Trigonal La2Ru3Pt from first principles

La2Ru3Pt was modelled from La2Ru3Co (R-3m) by replacing Co by Pt.

PBEsol: plane-wave DFT (our DFT code), gave the structure
HSE06: hybrid DFT (VASP), at the PBEsol geometry
SevenNet-l3i5: machine-learned potential, relaxed for itself
r2SCAN: meta-GGA DFT (our DFT code), relaxed for itself

Computing times, on virtual CPUs of a shared Intel Xeon server
Method | k-points | One run
PBEsol (our DFT code) | 9×9×9 | 1.8 min on 1 CPU
r2SCAN (our DFT code) | 9×9×9 | 2.7 min on 1 CPU
HSE06 (VASP) | 8×8×8 | not given
SevenNet-l3i5 | n/a | under 1 s on 1 CPU
PBEsol+DMFT (w2dynamics) | 10×10×10 | not given
One run is the wall time to compute the 6-atom cell from scratch, at fixed geometry with those k-points, plus any analysis of its bands, orbitals and charges, which differs between methods. HSE06 (VASP) takes its exact exchange from every second k-point along each axis. DMFT's k-points and times are for primitive cells, which can have fewer atoms, and one run covers its bands and all the iterations of its loop.

HSE06 tends to make a metal's bands too wide and its moments too large, so a GGA is often nearer to measurement. The density of states is a broadened average over interpolated bands, and can be 20% or more from the value at the Fermi level itself.

data_La2Ru3Pt
_symmetry_space_group_name_H-M 'R-3m'
_symmetry_Int_Tables_number 166
_cell_length_a 5.296
_cell_length_b 5.296
_cell_length_c 13.733
_cell_angle_alpha 90
_cell_angle_beta 90
_cell_angle_gamma 120
loop_
_atom_site_label
_atom_site_fract_x
_atom_site_fract_y
_atom_site_fract_z
Pt1 0 0 0
Ru1 0 0.5 0.5
La1 0 0 0.3788

Formation energy (eV/atom): PBEsol gives −0.377, SevenNet-l3i5 gives −0.395, r2SCAN gives −0.445
Volume per atom (Å³): PBEsol gives 18.53, SevenNet-l3i5 gives 19.63, r2SCAN gives 19.10
Bulk modulus (GPa): PBEsol gives 164, SevenNet-l3i5 gives 133
Density of states at E_F (states/eV per atom): PBEsol gives 0.73, HSE06 gives 0.39, r2SCAN gives 0.61
Shear modulus (GPa): PBEsol gives 39, SevenNet-l3i5 gives 13
Debye temperature from elasticity (K): PBEsol gives 233, SevenNet-l3i5 gives 138
Highest phonon at Γ (cm⁻¹): PBEsol gives 235, SevenNet-l3i5 gives 192, r2SCAN gives 223

It has no band gap in PBEsol, and the states at the Fermi level are mainly Ru d. It has none in HSE06 either. Dynamical mean-field theory (PBEsol+DMFT in w2dynamics; U = 4.7 eV and J = 0.62 eV on Ru d; no 4f states) describes the paramagnet at 600 K. Such results depend on U and J. The paramagnet is a Fermi liquid. It has a mass enhancement of 1.2 and no large unscreened d moment.

At 0 K, PBEsol finds no imaginary vibration at the zone centre.